Computed properties of HfVN2 (P4/mmm)

This crystal was modelled from HfZrN2 (P4/mmm; itself made from HfN by substitution) by replacing Zr by V.

Method
PBEsol: plane-wave DFT (VASP), gave the structure
HSE06: hybrid DFT (VASP), at the PBEsol geometry
MACE-MPA-0: machine-learned potential, relaxed for itself

Computing times, on virtual CPUs of a shared server
Method | k-points | One run
PBEsol (VASP) | 11×11×8 | 2.5 min on 1 CPU
r2SCAN (VASP) | 11×11×8 | 3.2 min on 2 CPUs
HSE06 (VASP) | 6×6×5 | 15 min on 16 CPUs
MACE-MPA-0 | n/a | under 1 s on 1 CPU
One run is the wall time to compute the 4-atom cell from scratch, at fixed geometry with those k-points, plus any analysis of its bands, orbitals and charges, which differs between methods.

A machine-learned potential finds that this structure, once disturbed, distorts and gains at least 6 meV per atom. The spins were started parallel, and another order may lie lower.

Properties
Formation energy (eV/atom): PBEsol gives −1.506, MACE-MPA-0 gives −1.401
Spin moment per atom (μB): PBEsol gives 0.15, HSE06 gives 0.52
Volume per atom (Å³): PBEsol gives 10.12, MACE-MPA-0 gives 10.48
Bulk modulus (GPa): PBEsol gives 274, MACE-MPA-0 gives 239

It has no band gap in PBEsol, and the states at the Fermi level are mainly V d. With 15×15×11 k-points in place of 11×11×8, PBEsol gives a spin moment per atom of 0.22 μB.

Stability
At 0 K, PBEsol finds no imaginary vibration at the zone centre, though MACE-MPA-0 finds it unstable, with imaginary vibration in a supercell of 32 atoms (down to 51i cm⁻¹).

Structure
The crystal is tetragonal (P4/mmm). Its primitive cell in JSON:
{"lattice_angstrom": [[3.0591, 0.0, 0.0], [0.0, 3.0591, 0.0], [0.0, 0.0, 4.3254]], "species": ["N", "N", "V", "Hf"], "fractional": [[0.0, 0.0, 0.5], [0.5, 0.5, 0.0], [0.5, 0.5, 0.5], [0.0, 0.0, 0.0]]}